Relaxed structures: VSn4Se10

Sheets with different numbers of layers were taken from layered VSn4Se10, stacked as in the bulk. Each sheet stands free in vacuum, and its atoms and in-plane lattice relaxed.

VSn4Se10 (C2/m), spin-polarized, relaxed in r2SCAN+D3(BJ):
{"group": "C2/m", "cell": {"a": 23.145, "b": 3.75, "c": 9.054, "beta": 105.15}, "sites": [["Se", "4i", 0.013, 0, 0.7302], ["Se", "4i", 0.078, 0.5, 0.0847], ["Se", "4i", 0.1136, 0.5, 0.516], ["Se", "4i", 0.1846, 0, 0.8891], ["Se", "4i", 0.2144, 0, 0.3131], ["Sn", "4i", 0.0988, 0.5, 0.8053], ["Sn", "4i", 0.1995, 0, 0.6005], ["V", "2a", 0, 0, 0]]}

A sheet of VSn4Se10 (C2/m), 1 layer, spin-polarized, relaxed in rVV10:
15
Lattice="16.9296 0.0161 0 -0.4294 3.7726 0 0 0 16.2462" pbc="T T F"
Se 4.476 0.509 6.372
Se 7.63 2.779 6.478
Se 11.223 1.277 6.577
Se 0.717 1.992 6.588
Se 14.485 3.559 6.668
Sn 3.082 2.262 7.952
V 0 0 8.123
Sn 6.673 0.759 8.083
Sn 9.827 3.029 8.163
Sn 13.418 1.527 8.294
Se 2.015 0.229 9.578
Se 15.783 1.796 9.658
Se 5.278 2.511 9.669
Se 8.87 1.009 9.768
Se 12.025 3.279 9.875

A sheet of VSn4Se10 (C2/m), 1 layer, spin-polarized, relaxed in r2SCAN+D3(BJ):
15
Lattice="16.5346 -0.0007 0 -0.423 3.7169 0 0 0 16.2462" pbc="T T F"
Se 4.324 0.492 6.514
Se 10.928 1.244 6.549
Se 7.408 2.726 6.535
Se 0.745 1.967 6.636
Se 14.076 3.485 6.627
V 0 0 8.123
Sn 6.512 0.741 8.123
Sn 2.996 2.223 8.09
Sn 9.6 2.975 8.123
Sn 13.116 1.493 8.157
Se 2.036 0.232 9.62
Se 15.366 1.749 9.61
Se 8.703 0.991 9.712
Se 5.184 2.472 9.697
Se 11.788 3.224 9.732

A sheet of VSn4Se10 (C2/m), 2 layers, spin-polarized, relaxed in rVV10:
30
Lattice="16.9641 0.005 0 -0.4327 3.8022 0 0 0 22.101" pbc="T T F"
Se 4.527 0.515 6.203
Se 7.71 2.803 6.223
Se 11.36 1.293 6.304
Se 14.783 3.608 6.715
Se 0.661 2.001 6.867
Sn 6.779 0.772 7.839
Sn 3.19 2.289 7.801
Sn 9.941 3.057 7.877
Sn 13.522 1.539 8.054
V 0.096 0.011 8.576
Se 8.992 1.023 9.489
Se 5.403 2.541 9.46
Se 2.181 0.248 9.637
Se 12.09 3.302 9.631
Se 15.771 1.795 9.828
Se 7.519 2.781 12.273
Se 4.577 0.521 12.464
Se 11.199 1.275 12.47
Se 0.922 2.031 12.641
Se 14.298 3.553 12.612
V 6.662 0.758 13.525
Sn 9.768 3.037 14.047
Sn 13.348 1.519 14.224
Sn 3.135 2.283 14.3
Sn 16.51 3.805 14.262
Se 5.664 2.57 15.234
Se 8.506 0.968 15.386
Se 11.93 3.283 15.797
Se 2.231 0.254 15.898
Se 15.58 1.773 15.878

A sheet of VSn4Se10 (C2/m), 2 layers, spin-polarized, relaxed in r2SCAN+D3(BJ) (doubtful):
30
Lattice="16.5486 -0.0029 0 -0.4239 3.7244 0 0 0 22.101" pbc="T T F"
Se 4.362 0.496 6.323
Se 11.01 1.253 6.318
Se 7.467 2.736 6.301
Se 14.239 3.507 6.559
Se 0.728 1.969 6.679
Sn 6.578 0.749 7.892
Sn 3.053 2.234 7.898
Sn 9.668 2.987 7.887
Sn 13.173 1.499 7.951
V 0.062 0.007 8.297
Se 2.164 0.246 9.532
Se 8.765 0.998 9.471
Se 5.257 2.485 9.477
Se 11.822 3.232 9.523
Se 15.356 1.748 9.622
Se 7.361 2.724 12.479
Se 4.429 0.504 12.569
Se 10.895 1.24 12.578
Se 0.911 1.99 12.624
Se 13.951 3.474 12.63
V 6.531 0.743 13.804
Sn 0.014 0.002 14.209
Sn 13.049 1.485 14.214
Sn 3.115 2.241 14.203
Sn 9.544 2.973 14.15
Se 5.441 2.506 15.422
Se 8.478 0.965 15.542
Se 2.23 0.254 15.778
Se 15.25 1.736 15.8
Se 11.707 3.219 15.783
